Relaxed structures: WNi2

In WNi2, every W atom was replaced by V, Cr or Re. Each began in the structure of WNi2, and the atoms and the lattice relaxed within its symmetry.

WNi2 (Cmcm), relaxed in mBEEF (VASP):
{"group": "Cmcm", "cell": {"a": 7.627, "b": 4.452, "c": 4.189}, "sites": [["Ni", "8g", 0.1712, 0.326, 0.75], ["W", "4c", 0, 0.1937, 0.25]]}

WNi2 (Cmcm), relaxed in r2SCAN+rVV10 (our DFT code):
{"group": "Cmcm", "cell": {"a": 7.67, "b": 4.465, "c": 4.2}, "sites": [["Ni", "8g", 0.1719, 0.3264, 0.75], ["W", "4c", 0, 0.1947, 0.25]]}

WNi2 (Cmcm), relaxed in HISS (our DFT code):
{"group": "Cmcm", "cell": {"a": 7.607, "b": 4.442, "c": 4.205}, "sites": [["Ni", "8g", 0.1717, 0.3225, 0.75], ["W", "4c", 0, 0.1985, 0.25]]}

WNi2 (Cmcm), relaxed in HSE06 (our DFT code):
{"group": "Cmcm", "cell": {"a": 7.649, "b": 4.463, "c": 4.22}, "sites": [["Ni", "8g", 0.1715, 0.3231, 0.75], ["W", "4c", 0, 0.1974, 0.25]]}

VNi2 (Cmcm), spin-polarized, relaxed in r2SCAN (our DFT code):
{"group": "Cmcm", "cell": {"a": 7.52, "b": 4.346, "c": 4.116}, "sites": [["Ni", "8g", 0.1691, 0.3225, 0.75], ["V", "4c", 0, 0.2026, 0.25]]}

VNi2 (Cmcm), spin-polarized, relaxed in r2SCAN+rVV10 (our DFT code):
{"group": "Cmcm", "cell": {"a": 7.497, "b": 4.333, "c": 4.103}, "sites": [["Ni", "8g", 0.1692, 0.3227, 0.75], ["V", "4c", 0, 0.202, 0.25]]}

VNi2 (Cmcm), spin-polarized, relaxed in HSE06 (our DFT code) (doubtful):
{"group": "Cmcm", "cell": {"a": 7.488, "b": 4.362, "c": 4.122}, "sites": [["Ni", "8g", 0.1703, 0.3275, 0.75], ["V", "4c", 0, 0.197, 0.25]]}

CrNi2 (Cmcm), relaxed in r2SCAN (our DFT code):
{"group": "Cmcm", "cell": {"a": 7.36, "b": 4.315, "c": 4.0}, "sites": [["Cr", "4c", 0, 0.1718, 0.25], ["Ni", "8g", 0.1684, 0.3343, 0.75]]}

CrNi2 (Cmcm), relaxed in PBEsol (our DFT code):
{"group": "Cmcm", "cell": {"a": 7.358, "b": 4.295, "c": 3.989}, "sites": [["Cr", "4c", 0, 0.174, 0.25], ["Ni", "8g", 0.1678, 0.3322, 0.75]]}

CrNi2 (Cmcm), relaxed in r2SCAN+rVV10 (our DFT code):
{"group": "Cmcm", "cell": {"a": 7.339, "b": 4.302, "c": 3.989}, "sites": [["Cr", "4c", 0, 0.1719, 0.25], ["Ni", "8g", 0.1685, 0.3344, 0.75]]}

CrNi2 (Cmcm), relaxed in HSE06 (our DFT code):
{"group": "Cmcm", "cell": {"a": 7.294, "b": 4.325, "c": 3.986}, "sites": [["Cr", "4c", 0, 0.1663, 0.25], ["Ni", "8g", 0.169, 0.338, 0.75]]}

ReNi2 (Cmcm), relaxed in PBEsol (our DFT code):
{"group": "Cmcm", "cell": {"a": 7.577, "b": 4.412, "c": 4.188}, "sites": [["Ni", "8g", 0.1699, 0.334, 0.75], ["Re", "4c", 0, 0.172, 0.25]]}

ReNi2 (Cmcm), relaxed in LDA (VASP):
{"group": "Cmcm", "cell": {"a": 7.529, "b": 4.383, "c": 4.16}, "sites": [["Ni", "8g", 0.1704, 0.3341, 0.75], ["Re", "4c", 0, 0.1727, 0.25]]}

ReNi2 (Cmcm), relaxed in mBEEF (VASP):
{"group": "Cmcm", "cell": {"a": 7.524, "b": 4.386, "c": 4.173}, "sites": [["Ni", "8g", 0.17, 0.3351, 0.75], ["Re", "4c", 0, 0.1693, 0.25]]}

ReNi2 (Cmcm), relaxed in r2SCAN+rVV10 (our DFT code):
{"group": "Cmcm", "cell": {"a": 7.565, "b": 4.411, "c": 4.192}, "sites": [["Ni", "8g", 0.1701, 0.335, 0.75], ["Re", "4c", 0, 0.1715, 0.25]]}

ReNi2 (Cmcm), relaxed in HISS (our DFT code):
{"group": "Cmcm", "cell": {"a": 7.466, "b": 4.392, "c": 4.205}, "sites": [["Ni", "8g", 0.1706, 0.3367, 0.75], ["Re", "4c", 0, 0.1659, 0.25]]}

ReNi2 (Cmcm), relaxed in HSE06 (our DFT code):
{"group": "Cmcm", "cell": {"a": 7.52, "b": 4.409, "c": 4.219}, "sites": [["Ni", "8g", 0.1704, 0.3356, 0.75], ["Re", "4c", 0, 0.167, 0.25]]}

CrNi2 (Cmcm), held on the lattice of WNi2, relaxed in r2SCAN (our DFT code):
{"group": "Cmcm", "cell": {"a": 7.69, "b": 4.479, "c": 4.212}, "sites": [["Cr", "4c", 0, 0.1723, 0.25], ["Ni", "8g", 0.168, 0.3332, 0.75]]}

CrNi2 (Cmcm), held on the lattice of WNi2, relaxed in PBEsol (our DFT code):
{"group": "Cmcm", "cell": {"a": 7.673, "b": 4.466, "c": 4.198}, "sites": [["Cr", "4c", 0, 0.1755, 0.25], ["Ni", "8g", 0.1671, 0.3306, 0.75]]}

CrNi2 (Cmcm), held on the lattice of WNi2, relaxed in r2SCAN+rVV10 (our DFT code):
{"group": "Cmcm", "cell": {"a": 7.669, "b": 4.465, "c": 4.2}, "sites": [["Cr", "4c", 0, 0.1725, 0.25], ["Ni", "8g", 0.168, 0.3332, 0.75]]}

CrNi2 (Cmcm), held on the lattice of WNi2, relaxed in HSE06 (our DFT code):
{"group": "Cmcm", "cell": {"a": 7.649, "b": 4.463, "c": 4.22}, "sites": [["Cr", "4c", 0, 0.1643, 0.25], ["Ni", "8g", 0.1688, 0.3379, 0.75]]}
